Relaxed structures: Fe13Ge3

In Fe13Ge3, one Ge atom in 6 was replaced by Co or Cu. All runs used one cell of 32 atoms, in which the atoms and the lattice relaxed.

Co substituting for Ge in Fe13Ge3 (Pm-3m), 1 in 6, spin-polarized, relaxed in r2SCAN:
{"group": "I4/mmm", "cell": {"a": 8.088, "c": 11.695}, "sites": [["Co", "2b", 0, 0, 0.5], ["Fe", "4c", 0, 0.5, 0], ["Fe", "4d", 0, 0.5, 0.25], ["Fe", "4e", 0, 0, 0.2492], ["Fe", "8h", 0.247, 0.247, 0], ["Fe", "16n", 0, 0.2489, 0.3798], ["Fe", "16n", 0, 0.2545, 0.1237], ["Ge", "2a", 0, 0, 0], ["Ge", "8f", 0.25, 0.25, 0.25]]}

Co substituting for Ge in Fe13Ge3 (Pm-3m), 1 in 6, spin-polarized, relaxed in PBEsol:
{"group": "I4/mmm", "cell": {"a": 7.957, "c": 11.261}, "sites": [["Co", "2b", 0, 0, 0.5], ["Fe", "4c", 0, 0.5, 0], ["Fe", "4d", 0, 0.5, 0.25], ["Fe", "4e", 0, 0, 0.2503], ["Fe", "8h", 0.2498, 0.2498, 0], ["Fe", "16n", 0, 0.2491, 0.3782], ["Fe", "16n", 0, 0.2534, 0.1245], ["Ge", "2a", 0, 0, 0], ["Ge", "8f", 0.25, 0.25, 0.25]]}

Co substituting for Ge in Fe13Ge3 (Pm-3m), 1 in 6, spin-polarized, relaxed in r2SCAN+rVV10:
{"group": "I4/mmm", "cell": {"a": 8.185, "c": 11.299}, "sites": [["Co", "2b", 0, 0, 0.5], ["Fe", "4c", 0, 0.5, 0], ["Fe", "4d", 0, 0.5, 0.25], ["Fe", "4e", 0, 0, 0.2476], ["Fe", "8h", 0.2482, 0.2482, 0], ["Fe", "16n", 0, 0.2477, 0.3792], ["Fe", "16n", 0, 0.2547, 0.1232], ["Ge", "2a", 0, 0, 0], ["Ge", "8f", 0.25, 0.25, 0.25]]}

Cu substituting for Ge in Fe13Ge3 (Pm-3m), 1 in 6, spin-polarized, relaxed in r2SCAN:
{"group": "I4/mmm", "cell": {"a": 8.044, "c": 11.861}, "sites": [["Cu", "2b", 0, 0, 0.5], ["Fe", "4c", 0, 0.5, 0], ["Fe", "4d", 0, 0.5, 0.25], ["Fe", "4e", 0, 0, 0.2494], ["Fe", "8h", 0.2493, 0.2493, 0], ["Fe", "16n", 0, 0.252, 0.3784], ["Fe", "16n", 0, 0.2549, 0.123], ["Ge", "2a", 0, 0, 0], ["Ge", "8f", 0.25, 0.25, 0.25]]}

Cu substituting for Ge in Fe13Ge3 (Pm-3m), 1 in 6, spin-polarized, relaxed in PBEsol:
{"group": "I4/mmm", "cell": {"a": 7.974, "c": 11.227}, "sites": [["Cu", "2b", 0, 0, 0.5], ["Fe", "4c", 0, 0.5, 0], ["Fe", "4d", 0, 0.5, 0.25], ["Fe", "4e", 0, 0, 0.2515], ["Fe", "8h", 0.2487, 0.2487, 0.5], ["Fe", "16n", 0, 0.2523, 0.3772], ["Fe", "16n", 0, 0.2532, 0.1241], ["Ge", "2a", 0, 0, 0], ["Ge", "8f", 0.25, 0.25, 0.25]]}

Cu substituting for Ge in Fe13Ge3 (Pm-3m), 1 in 6, spin-polarized, relaxed in r2SCAN+rVV10:
{"group": "I4/mmm", "cell": {"a": 8.017, "c": 11.803}, "sites": [["Cu", "2b", 0, 0, 0.5], ["Fe", "4c", 0, 0.5, 0], ["Fe", "4d", 0, 0.5, 0.25], ["Fe", "4e", 0, 0, 0.2494], ["Fe", "8h", 0.2494, 0.2494, 0], ["Fe", "16n", 0, 0.2518, 0.3783], ["Fe", "16n", 0, 0.2548, 0.123], ["Ge", "2a", 0, 0, 0], ["Ge", "8f", 0.25, 0.25, 0.25]]}
